Relaxed structures: BaPd2Sb2

In BaPd2Sb2, one Sb atom in 12 (4-fold site) was replaced by As, Pb or Bi. All runs used one cell of 30 atoms, in which the atoms and the lattice relaxed.

BaPd2Sb2 (P4/nmm), relaxed in r2SCAN:
{"group": "P4/nmm", "origin": 2, "cell": {"a": 4.772, "c": 10.776}, "sites": [["Ba", "2c", 0.25, 0.25, 0.7554], ["Pd", "2a", 0.25, 0.75, 0], ["Pd", "2c", 0.25, 0.25, 0.3777], ["Sb", "2b", 0.25, 0.75, 0.5], ["Sb", "2c", 0.25, 0.25, 0.1235]]}

BaPd2Sb2 (started in P4/nmm), relaxed in HSE06:
{"group": "Cmme", "cell": {"a": 6.709, "b": 6.71, "c": 10.795}, "sites": [["Ba", "4g", 0, 0.25, 0.2449], ["Pd", "4a", 0.25, 0, 0], ["Pd", "4g", 0, 0.25, 0.6236], ["Sb", "4b", 0.25, 0, 0.5], ["Sb", "4g", 0, 0.25, 0.8776]]}

As substituting for Sb (4-fold site) in BaPd2Sb2 (P4/nmm), 1 in 12, relaxed in r2SCAN:
{"group": "C222", "cell": {"a": 6.73, "b": 20.198, "c": 10.715}, "sites": [["As", "2d", 0, 0, 0.5], ["Ba", "4k", 0.25, 0.25, 0.2451], ["Ba", "8l", 0.2468, 0.0822, 0.7512], ["Pd", "2a", 0, 0, 0], ["Pd", "2b", 0, 0.5, 0], ["Pd", "4g", 0, 0.1659, 0], ["Pd", "4g", 0, 0.334, 0], ["Pd", "4k", 0.25, 0.25, 0.6218], ["Pd", "8l", 0.2423, 0.0809, 0.3823], ["Sb", "2c", 0, 0.5, 0.5], ["Sb", "4h", 0, 0.1667, 0.5], ["Sb", "4h", 0, 0.3344, 0.5], ["Sb", "4k", 0.25, 0.25, 0.8767], ["Sb", "8l", 0.2493, 0.4169, 0.1253]]}

As substituting for Sb (4-fold site) in BaPd2Sb2 (P4/nmm), 1 in 12, relaxed in PBEsol (doubtful: it relaxed to a cell whose proportions differ from the given one's by over 8%):
{"group": "C222", "cell": {"a": 6.643, "b": 19.952, "c": 10.608}, "sites": [["As", "2d", 0, 0, 0.5], ["Ba", "4k", 0.25, 0.25, 0.2453], ["Ba", "8l", 0.247, 0.0823, 0.7511], ["Pd", "2a", 0, 0, 0], ["Pd", "2b", 0, 0.5, 0], ["Pd", "4g", 0, 0.1656, 0], ["Pd", "4g", 0, 0.3343, 0], ["Pd", "4k", 0.25, 0.25, 0.6237], ["Pd", "8l", 0.2419, 0.0807, 0.3804], ["Sb", "2c", 0, 0.5, 0.5], ["Sb", "4h", 0, 0.1666, 0.5], ["Sb", "4h", 0, 0.3345, 0.5], ["Sb", "4k", 0.25, 0.25, 0.8765], ["Sb", "8l", 0.2493, 0.417, 0.1262]]}

As substituting for Sb (4-fold site) in BaPd2Sb2 (P4/nmm), 1 in 12, relaxed in HSE06:
{"group": "C222", "cell": {"a": 6.69, "b": 20.079, "c": 10.737}, "sites": [["As", "2d", 0, 0, 0.5], ["Ba", "4k", 0.25, 0.25, 0.2453], ["Ba", "8l", 0.247, 0.0822, 0.751], ["Pd", "2a", 0, 0, 0], ["Pd", "2b", 0, 0.5, 0], ["Pd", "4g", 0, 0.166, 0], ["Pd", "4g", 0, 0.334, 0], ["Pd", "4k", 0.25, 0.25, 0.6229], ["Pd", "8l", 0.2429, 0.081, 0.3809], ["Sb", "2c", 0, 0.5, 0.5], ["Sb", "4h", 0, 0.1665, 0.5], ["Sb", "4h", 0, 0.3342, 0.5], ["Sb", "4k", 0.25, 0.25, 0.8776], ["Sb", "8l", 0.2493, 0.4169, 0.1242]]}

Pb substituting for Sb (4-fold site) in BaPd2Sb2 (P4/nmm), 1 in 12, relaxed in r2SCAN:
{"group": "C222", "cell": {"a": 6.749, "b": 20.272, "c": 10.817}, "sites": [["Ba", "4k", 0.25, 0.25, 0.245], ["Ba", "8l", 0.2489, 0.4163, 0.7571], ["Pb", "2d", 0, 0, 0.5], ["Pd", "2a", 0, 0, 0], ["Pd", "2b", 0, 0.5, 0], ["Pd", "4g", 0, 0.1677, 0], ["Pd", "4g", 0, 0.3322, 0], ["Pd", "4k", 0.25, 0.25, 0.62], ["Pd", "8l", 0.2406, 0.4144, 0.3717], ["Sb", "2c", 0, 0.5, 0.5], ["Sb", "4h", 0, 0.1651, 0.5], ["Sb", "4h", 0, 0.3326, 0.5], ["Sb", "4k", 0.25, 0.25, 0.8752], ["Sb", "8l", 0.2492, 0.0838, 0.1217]]}

Pb substituting for Sb (4-fold site) in BaPd2Sb2 (P4/nmm), 1 in 12, relaxed in PBEsol (doubtful: it relaxed to a cell whose proportions differ from the given one's by over 8%):
{"group": "C222", "cell": {"a": 6.661, "b": 20.019, "c": 10.709}, "sites": [["Ba", "4k", 0.25, 0.25, 0.2455], ["Ba", "8l", 0.249, 0.4164, 0.7568], ["Pb", "2d", 0, 0, 0.5], ["Pd", "2a", 0, 0, 0], ["Pd", "2b", 0, 0.5, 0], ["Pd", "4g", 0, 0.168, 0], ["Pd", "4g", 0, 0.332, 0], ["Pd", "4k", 0.25, 0.25, 0.6223], ["Pd", "8l", 0.2409, 0.4144, 0.3706], ["Sb", "2c", 0, 0.5, 0.5], ["Sb", "4h", 0, 0.1652, 0.5], ["Sb", "4h", 0, 0.3326, 0.5], ["Sb", "4k", 0.25, 0.25, 0.8743], ["Sb", "8l", 0.2493, 0.0839, 0.122]]}

Pb substituting for Sb (4-fold site) in BaPd2Sb2 (P4/nmm), 1 in 12, relaxed in HSE06:
{"group": "C222", "cell": {"a": 6.716, "b": 20.166, "c": 10.826}, "sites": [["Ba", "4k", 0.25, 0.25, 0.2453], ["Ba", "8l", 0.2486, 0.4162, 0.7567], ["Pb", "2d", 0, 0, 0.5], ["Pd", "2a", 0, 0, 0], ["Pd", "2b", 0, 0.5, 0], ["Pd", "4g", 0, 0.1676, 0], ["Pd", "4g", 0, 0.3324, 0], ["Pd", "4k", 0.25, 0.25, 0.6211], ["Pd", "8l", 0.2404, 0.4141, 0.3701], ["Sb", "2c", 0, 0.5, 0.5], ["Sb", "4h", 0, 0.1654, 0.5], ["Sb", "4h", 0, 0.3327, 0.5], ["Sb", "4k", 0.25, 0.25, 0.8767], ["Sb", "8l", 0.2489, 0.0837, 0.1204]]}

Bi substituting for Sb (4-fold site) in BaPd2Sb2 (P4/nmm), 1 in 12, relaxed in r2SCAN:
{"group": "C222", "cell": {"a": 6.759, "b": 20.293, "c": 10.801}, "sites": [["Ba", "4k", 0.25, 0.25, 0.244], ["Ba", "8l", 0.2493, 0.4163, 0.757], ["Bi", "2d", 0, 0, 0.5], ["Pd", "2a", 0, 0, 0], ["Pd", "2b", 0, 0.5, 0], ["Pd", "4g", 0, 0.1673, 0], ["Pd", "4g", 0, 0.3327, 0], ["Pd", "4k", 0.25, 0.25, 0.6214], ["Pd", "8l", 0.2401, 0.4142, 0.3737], ["Sb", "2c", 0, 0.5, 0.5], ["Sb", "4h", 0, 0.1659, 0.5], ["Sb", "4h", 0, 0.3318, 0.5], ["Sb", "4k", 0.25, 0.25, 0.8759], ["Sb", "8l", 0.2499, 0.0836, 0.122]]}

Bi substituting for Sb (4-fold site) in BaPd2Sb2 (P4/nmm), 1 in 12, relaxed in PBEsol (doubtful: it relaxed to a cell whose proportions differ from the given one's by over 8%):
{"group": "C222", "cell": {"a": 6.674, "b": 20.047, "c": 10.692}, "sites": [["Ba", "4k", 0.25, 0.25, 0.2443], ["Ba", "8l", 0.2492, 0.4163, 0.7569], ["Bi", "2d", 0, 0, 0.5], ["Pd", "2a", 0, 0, 0], ["Pd", "2b", 0, 0.5, 0], ["Pd", "4g", 0, 0.1674, 0], ["Pd", "4g", 0, 0.3326, 0], ["Pd", "4k", 0.25, 0.25, 0.6233], ["Pd", "8l", 0.2407, 0.4143, 0.3723], ["Sb", "2c", 0, 0.5, 0.5], ["Sb", "4h", 0, 0.166, 0.5], ["Sb", "4h", 0, 0.332, 0.5], ["Sb", "4k", 0.25, 0.25, 0.8751], ["Sb", "8l", 0.2498, 0.0837, 0.1225]]}

Bi substituting for Sb (4-fold site) in BaPd2Sb2 (P4/nmm), 1 in 12, relaxed in HSE06:
{"group": "C222", "cell": {"a": 6.724, "b": 20.176, "c": 10.819}, "sites": [["Ba", "4k", 0.25, 0.25, 0.2442], ["Ba", "8l", 0.2494, 0.4162, 0.7568], ["Bi", "2d", 0, 0, 0.5], ["Pd", "2a", 0, 0, 0], ["Pd", "2b", 0, 0.5, 0], ["Pd", "4g", 0, 0.1672, 0], ["Pd", "4g", 0, 0.3327, 0], ["Pd", "4k", 0.25, 0.25, 0.6224], ["Pd", "8l", 0.2399, 0.4141, 0.3721], ["Sb", "2c", 0, 0.5, 0.5], ["Sb", "4h", 0, 0.166, 0.5], ["Sb", "4h", 0, 0.3319, 0.5], ["Sb", "4k", 0.25, 0.25, 0.877], ["Sb", "8l", 0.2499, 0.0836, 0.1208]]}
